Trigonal CsCrS2O8 from first principles

The starting structure is Materials Project mp-1213684.

VASP relaxed the atoms and the lattice in PBE+U, with PBE PAW potentials (O, S, Cr_pv, Cs_sv), a 520 eV cutoff, Gaussian smearing of 0.05 eV, U = 3.7 eV on Cr d and 5×3×3 k-points along the computed cell's own vectors. r2SCAN was run once at that geometry, with no U, from the same starting spins. Its potential for Cr has the 3p shell in the core. The spins are collinear and spin–orbit coupling is left out, so no moment has an orbital part. An atom's moment is the part within a sphere round it, so the atoms' moments needn't add up to the cell's. In a test, such moments on V to Ni lay typically 0.2 to 0.4 μB from measured ordered moments. In a test, a search of spin orders like the one below ended with antiparallel spins for three in four known antiferromagnets, and with parallel ones for seven in eight ferromagnets.

Computing times, on virtual CPUs of a shared server
Method | k-points | Work | Runs | Total CPU time
PBE+U (VASP) | 5×3×3 | 1 cell of 24 atoms, relaxed | 8 | 1.7 h
r2SCAN (VASP) | 5×3×3 | 1 cell of 24 atoms, fixed geometry | 1 | 49 min
A total includes any relaxation, mostly from another method's geometry, and further runs for band edges, spin states, other properties or references, whose cells and meshes can differ.

A machine-learned potential finds that the relaxed structure, once disturbed, distorts and gains about 26 meV per atom or more. The relaxed crystal lies within 0.1 Å of the higher symmetry P-3m1. In a test of crystals so near a higher symmetry, about one in twenty had stopped over 1 meV per atom short of its minimum. The PBE+U formation energy is against the pure elements, each relaxed by the same method but with no U on Cr. It includes the fitted corrections of Wang et al. (2021) that the Materials Project uses: −0.687 eV for each O and −1.999 eV for each Cr. In a test on known compounds, such values lay typically 0.05 eV per atom from measured enthalpies, and over 0.18 in one case of ten. It doesn't show whether the crystal is stable against other compounds.

Net spin moment of the 24-atom cell: PBE+U gives 0.00 μB, r2SCAN gives 0.00 μB
Formation energy: PBE+U gives −2.105 eV/atom
Volume: PBE+U gives 16.88 Å³ per atom

In PBE+U the state given has antiparallel spins that cancel, and a gap at the computed k-points. Its spins started with sizes of 4 μB on Cr. The cell was doubled to hold this order. The crystal was first relaxed from a start with parallel spins, and two other patterns of signs were then tried at that geometry. The lower lay 9 meV per atom of Cr below the first state, so it was relaxed in its turn and is the one given. The first had parallel spins, with a net moment of 6.00 μB for this cell. So small a difference leaves the true order open. The relaxation kept the symmetry of the atoms and their starting spins. Any distortions of under 0.02 Å were then averaged out.

The crystal is trigonal (P321). Its 24-atom cell in fractional coordinates:
a, b, c = 5.17, 8.748, 8.955 Å; α, β, γ = 90°, 90°, 90°
O 0 0.6379 0.6667
O 0.5 0.3621 0.8333
O 0.003 0.8599 0.824
O 0.7625 0.8599 0.5895
O 0.7345 0.1401 0.9135
O 0.2345 0.8599 0.5865
O 0.503 0.1401 0.676
O 0.2625 0.1401 0.9105
O 0.5 0.6379 0.1667
O 0 0.3621 0.3333
O 0.503 0.8599 0.324
O 0.2625 0.8599 0.0895
O 0.2345 0.1401 0.4135
O 0.7345 0.8599 0.0865
O 0.003 0.1401 0.176
O 0.7625 0.1401 0.4105
S 0 0.805 0.6667
S 0.5 0.195 0.8333
S 0.5 0.805 0.1667
S 0 0.195 0.3333
Cr 0 0 0
Cr 0.5 0 0.5
Cs 0 0.5 0
Cs 0.5 0.5 0.5

Spin moments in μB, in the same order of atoms:
PBE+U: 0.00 0.00 0.00 0.00 0.00 0.00 0.00 0.00 0.00 0.00 0.00 0.00 0.00 0.00 0.00 0.00 0.00 0.00 0.00 0.00 2.87 −2.87 0.00 0.00
r2SCAN: 0.00 0.00 0.00 −0.01 0.01 −0.01 0.00 0.01 0.00 0.00 0.00 0.01 −0.01 0.01 0.00 −0.01 0.00 0.00 0.00 0.00 2.81 −2.81 0.00 0.00